Computed properties of Hg4BeSe2Te3 (Imm2)

This crystal was derived from Hg4ZnSe2Te3 (Imm2; itself made from HgTe by substitution) by replacing Zn by Be.

The geometry is from r2SCAN (our DFT code, 500 eV cutoff) under symmetry constraints. Single-point runs followed with the hybrid HSE06 (VASP). Values from PBEsol (our DFT code) and the machine-learned potential PET-OMat-S follow a separate relaxation.

Computing times, on virtual CPUs of a shared Intel Xeon server
Method | k-points | One run
r2SCAN (our DFT code) | 6×6×6 | 3.3 min on 2 CPUs
PBEsol (our DFT code) | 6×6×6 | 3.9 min on 1 CPU
HSE06 (VASP) | 3×3×3 | not given
PET-OMat-S | n/a | under 1 s on 1 CPU
One run is the wall time to compute the 10-atom cell from scratch, at fixed geometry with those k-points, plus any analysis of its bands, orbitals and charges, which differs between methods.

Spin-orbit coupling is left out of the properties listed below, though the crystal holds Hg and Te.

Property | Method and value
Band gap (eV) | r2SCAN gives 0.00, HSE06 gives 0.19, PBEsol gives 0.00
Formation energy (eV/atom) | r2SCAN gives −0.248, PBEsol gives −0.187, PET-OMat-S gives −0.190
Volume per atom (Å³) | r2SCAN gives 30.19, PBEsol gives 29.38, PET-OMat-S gives 31.19
Bulk modulus (GPa) | PET-OMat-S gives 41
Highest TO phonon at Γ (cm⁻¹) | r2SCAN gives 415, PBEsol gives 412, PET-OMat-S gives 406

It has no band gap in r2SCAN.

At 0 K, r2SCAN finds a vibration that is very soft or unstable, though PBEsol finds no imaginary vibration at the zone centre.

The crystal is orthorhombic (Imm2). Its primitive cell in extended XYZ format, in Å:
10
Lattice="0 -4.3815 0 0 0 4.3484 -15.8443 -2.1907 -2.1742" pbc="T T T"
Be -9.257 -2.191 2.174
Se -5.083 -4.381 2.174
Se -8.213 -2.191 0
Te -10.495 -4.381 2.174
Te -14.048 -2.191 0
Te -1.749 -2.191 0
Hg -15.834 -2.191 2.174
Hg -3.53 -2.191 2.174
Hg -6.65 -4.381 0
Hg -12.286 -4.381 0

Be has 2 Se at 2.41 and 2 Te at 2.52 Å.